Crystal record: Rb2PdF2Br2 (Pmm2)

This crystal was modelled from Rb2PdF2Cl2 (Pmm2) by replacing Cl by Br.

r2SCAN: meta-GGA DFT (our DFT code), gave the structure
G0W0@PBEsol: many-body GW (VASP), at the r2SCAN geometry
PBEsol: plane-wave DFT (our DFT code), relaxed for itself

Computing times, on virtual CPUs of a shared AMD EPYC server
Method | k-points | One run
r2SCAN (our DFT code) | 7×4×4 | 56 s on 1 CPU
PBEsol (our DFT code) | 7×4×4 | 33 s on 1 CPU
LAK (VASP) | 7×4×4 | not given
TM (VASP) | 7×4×4 | not given
HSE06 (Quantum ESPRESSO) | 4×2×2 | not given
DD-RSH-CAM (VASP) | 4×2×2 | not given
G0W0@PBEsol (VASP) | 4×2×2 | not given
evGW@r2SCAN (VASP) | 3×2×2 | not given
G0W0+BSE (VASP) | 7×4×4 | not given
One run is the wall time to compute the 7-atom cell from scratch, at fixed geometry with those k-points, plus any analysis of its bands, orbitals and charges, which differs between methods. One run of DD-RSH-CAM (VASP) leaves out the run for its permittivity. The time of a method with +BSE in its name includes its semilocal bands and screening, but not the run whose gap it borrows.

The G0W0@PBEsol gap is rough, as its basis and k-mesh aren't fully converged. The formation energy's elemental references include the Br2 molecule.

The crystal is orthorhombic (Pmm2). Its primitive cell in POSCAR format:
Rb2PdF2Br2
1.0
4.0011 0 0
0 6.9859 0
0 0 6.9432
F Br Rb Pd
2 2 2 1
Direct
0.5 0.2044 0.2395
0.5 0.7956 0.2395
0.5 0.2463 0.6891
0.5 0.7537 0.6891
0 0 0.0206
0 0.5 0.3555
0.5 0 0.4498

Rb has 4 F at 2.89 to 2.99 Å; Pd has 2 Br at 2.39 and 2 F at 2.04 Å.

Property | r2SCAN | G0W0@PBEsol | PBEsol
Band gap (eV) | 1.51 | 3.60 | 1.22
Formation energy (eV/atom) | −1.902 | n/a | −1.712
Volume per atom (Å³) | 27.72 | n/a | 27.08
Mean static permittivity | 5.4 | n/a | 6.1
Bulk modulus (GPa) | n/a | n/a | 15
Harmonic-mean electron mass (m_e) | 1.199 | n/a | 1.125

In r2SCAN the gap is indirect; the valence edge is mainly Br p and Pd d; the conduction edge is mainly Pd d and Br p. evGW@r2SCAN tends to overestimate gaps. The self-consistent evGW@r2SCAN in the program VASP gives a band gap of 5.13 eV. The hybrid DD-RSH-CAM in the program VASP disagrees on the band gap, giving 5.23 eV. Excitons were added by the Bethe-Salpeter equation (G0W0+BSE, in VASP), on r2SCAN bands moved rigidly to the gap of G0W0@PBEsol. In tests, such excitons' binding energies lay 10 to 90% above those of published calculations. The ions are held still. In a polar crystal their screening weakens the real binding, at times severalfold if it is well under 1 eV. In G0W0+BSE, the lowest direct exciton's binding energy is 2.93 eV. The binding energy counts from the smallest direct gap, and that exciton is dark or weak.

At 0 K, r2SCAN finds no imaginary vibration at the zone centre.